Relaxed structures: Ga4As3Sb

One point defect at a time was put into Ga4As3Sb: As vacancy (site 1 of 2); H interstitial. The perfect cell has 32 atoms. Its lattice was held, and the atoms relaxed.

Ga4As3Sb (Amm2), relaxed in PBEsol (GPAW):
{"group": "Amm2", "cell": {"a": 4.102, "b": 8.211, "c": 11.597}, "sites": [["As", "2b", 0.5, 0, 0.8746], ["As", "4d", 0, 0.2495, 0.125], ["Ga", "2a", 0, 0, 0.5095], ["Ga", "2a", 0, 0, 0.999], ["Ga", "4e", 0.5, 0.2412, 0.7461], ["Sb", "2b", 0.5, 0, 0.3748]]}

A neutral As vacancy (site 1 of 2) in Ga4As3Sb (Amm2), 32-atom cell, relaxed in PBEsol (GPAW):
31
Lattice="0 -8.2107 0 8.2038 -4.1054 5.7986 -8.2038 4.1054 5.7986" pbc="T T T"
Ga 0 -4.046 0.032
As 0 -6.119 1.415
As 0 -2.019 1.435
Ga -2.008 -6.208 2.905
Ga 2.008 -6.208 2.905
Ga -2.009 -2.072 2.9
Ga 2.009 -2.072 2.9
As -2.093 -4.146 4.327
As 2.093 -4.146 4.327
Sb 1.835 -8.291 4.594
Sb -1.835 -0.08 4.594
Ga 0 -4.744 5.473
Ga 4.156 -8.154 5.817
Ga -4.134 -4.108 5.828
Ga 4.134 -4.108 5.828
Ga -4.156 0.057 5.817
Ga 0 -0.668 6.719
As 4.171 -10.223 7.212
As -4.171 -2.012 7.212
As 0 -6.379 7.312
As 4.136 -6.148 7.279
As -4.136 2.063 7.279
Ga -1.935 -1.69 8.344
Ga 1.935 -1.69 8.344
Ga -2.07 -6.107 8.685
Ga 2.07 -6.107 8.685
Sb -2.009 -3.844 9.96
Sb 2.009 -3.844 9.96
As 2.06 -8.125 10.126
As -2.06 0.086 10.126
Ga 0 -8.165 11.562

A neutral H interstitial in Ga4As3Sb (Amm2), 32-atom cell, relaxed in PBEsol (GPAW):
33
Lattice="0 -8.2107 0 8.2038 -4.1054 5.7986 -8.2038 4.1054 5.7986" pbc="T T T"
Ga 0 -8.169 0.016
Ga 0 -4.082 0.119
As 0 -2.021 1.446
As 0 -6.135 1.462
Ga -2.078 -6.105 2.811
Ga 2.078 -6.105 2.811
Ga -2.039 -2.122 2.842
Ga 2.039 -2.122 2.842
Sb 2.069 -8.209 4.34
As -2.092 -4.131 4.285
As 2.092 -4.131 4.285
Sb -2.069 0.002 4.34
Sb 6.159 -8.172 4.355
As -6.117 -4.005 4.443
As 6.117 -4.005 4.443
Sb -6.159 0.039 4.355
Ga 0 -4.419 5.562
Ga -4.056 -4.079 5.832
Ga 4.056 -4.079 5.832
Ga 4.106 -8.185 5.912
Ga 0 -8.126 5.855
Ga -4.106 0.026 5.912
H 0 -3.04 6.715
As 4.059 -10.235 7.256
As 0 -6.174 7.299
As -4.104 -6.136 7.26
As 4.104 -6.136 7.26
As -4.059 -2.024 7.256
As 0 -1.641 7.556
Ga -2.077 -6.201 8.667
Ga 2.077 -6.201 8.667
Ga -2.13 -1.864 8.788
Ga 2.13 -1.864 8.788
